Crystal record: Zr6AgAuZn4 (I4/mmm)

Zr6AgAuZn4 was derived from Zr3AgZn2 (P4/mmm) by replacing 50% of the Ag by Au in an ordered pattern.

PBEsol: plane-wave DFT (our DFT code), gave the structure
SevenNet-l3i5: machine-learned potential, relaxed for itself

Computing times, on virtual CPUs of a shared Intel Xeon server
Method | k-points | One run
PBEsol (our DFT code) | 7×7×7 | 4 min on 2 CPUs
TM (VASP) | 7×7×7 | not given
SevenNet-l3i5 | n/a | 1.8 s on 1 CPU
One run is the wall time to compute the 12-atom cell from scratch, at fixed geometry with those k-points, plus any analysis of its bands, orbitals and charges, which differs between methods.

The density of states is a broadened average over interpolated bands, and can be 20% or more from the value at the Fermi level itself.

data_Zr6AgAuZn4
_symmetry_space_group_name_H-M 'I4/mmm'
_symmetry_Int_Tables_number 139
_cell_length_a 4.343
_cell_length_b 4.343
_cell_length_c 23.162
_cell_angle_alpha 90
_cell_angle_beta 90
_cell_angle_gamma 90
loop_
_atom_site_label
_atom_site_fract_x
_atom_site_fract_y
_atom_site_fract_z
Zn1 0 0 0.3315
Zn2 0 0 0.1685
Zr1 0 0.5 0.25
Zr2 0 0.5 0.0882
Au1 0 0 0.5
Ag1 0 0 0

Formation energy (eV/atom): PBEsol gives −0.288, SevenNet-l3i5 gives −0.273
Volume per atom (Å³): PBEsol gives 18.21, SevenNet-l3i5 gives 19.35
Bulk modulus (GPa): SevenNet-l3i5 gives 110
Density of states within 0.4 eV of E_F (states/eV per atom): PBEsol gives 0.92

It has no band gap in PBEsol, and the states at the Fermi level are mainly Zr d. r2SCAN in our DFT code has no result, as it relaxes the crystal to another structure. The hybrid HSE06 in our DFT code has no result, as it relaxes the crystal to another structure.

At 0 K, PBEsol finds no imaginary vibration at the zone centre. Its PBEsol energy of mixing from Zr3AgZn2 and Zr3AuZn2 in the P4/mmm structure is −4 meV/atom.